Monoclinic Hf3ZrTeS4Se3 from first principles

This crystal was modelled from Hf3ZrS5Se3 (Cm; itself made from HfS2 by substitution) by replacing 20% of the S by Te in an ordered pattern.

How was it computed?
The geometry is from r2SCAN+D3(BJ) (our DFT code, 500 eV cutoff) under symmetry constraints. Values from PBE+D3(BJ) (our DFT code) follow a separate relaxation.

Computing times, on virtual CPUs of a shared Intel Xeon (Granite Rapids) server
Method | k-points | One run
r2SCAN+D3(BJ) (our DFT code) | 8×5×8 | 3 min on 8 CPUs
r2SCAN+D3(BJ) (VASP) | 8×5×8 | not given
PBE+D3(BJ) (our DFT code) | 8×5×8 | 4.5 min on 4 CPUs
One run is the wall time to compute the 12-atom cell from scratch, at fixed geometry with those k-points, plus any analysis of its bands, orbitals and charges, which differs between methods.

The density of states is a broadened average over interpolated bands, and can be 20% or more from the value at the Fermi level itself. The orbitals' densities at the program's own Fermi level add up to more than the r2SCAN+D3(BJ) density of states. Two such values in three are over 10% too low, and some by half. The formation energy's elemental references include the S8 molecule.

Where are the atoms?
data_Hf3ZrTeS4Se3
_symmetry_space_group_name_H-M 'Cm'
_symmetry_Int_Tables_number 8
_cell_length_a 25.625
_cell_length_b 3.714
_cell_length_c 6.437
_cell_angle_alpha 90
_cell_angle_beta 103.58
_cell_angle_gamma 90
loop_
_atom_site_label
_atom_site_fract_x
_atom_site_fract_y
_atom_site_fract_z
Te1 0.822 0 0.1333
S1 0.4473 0 0.1317
S2 0.3017 0 0.6192
S3 0.5583 0 0.9003
S4 0.1905 0 0.8458
Se1 0.938 0 0.6249
Se2 0.0655 0 0.4124
Se3 0.6815 0 0.3381
Zr1 0.2449 0 0.2331
Hf1 0.0031 0 0.0172
Hf2 0.5016 0 0.5169
Hf3 0.7456 0 0.7271

What is known of its stability?
Its r2SCAN+D3(BJ) energy of mixing from Hf3ZrS5Se3 and Hf3ZrTe5Se3 in the Cm structure is +4 meV/atom.

What does the calculation predict?
Property | r2SCAN+D3(BJ) | PBE+D3(BJ)
Formation energy (eV/atom) | −1.645 | −1.441
Volume per atom (Å³) | 24.81 | 23.77
Density of states within 0.4 eV of E_F (states/eV per atom) | 0.06 | 0.12

It has no band gap in r2SCAN+D3(BJ).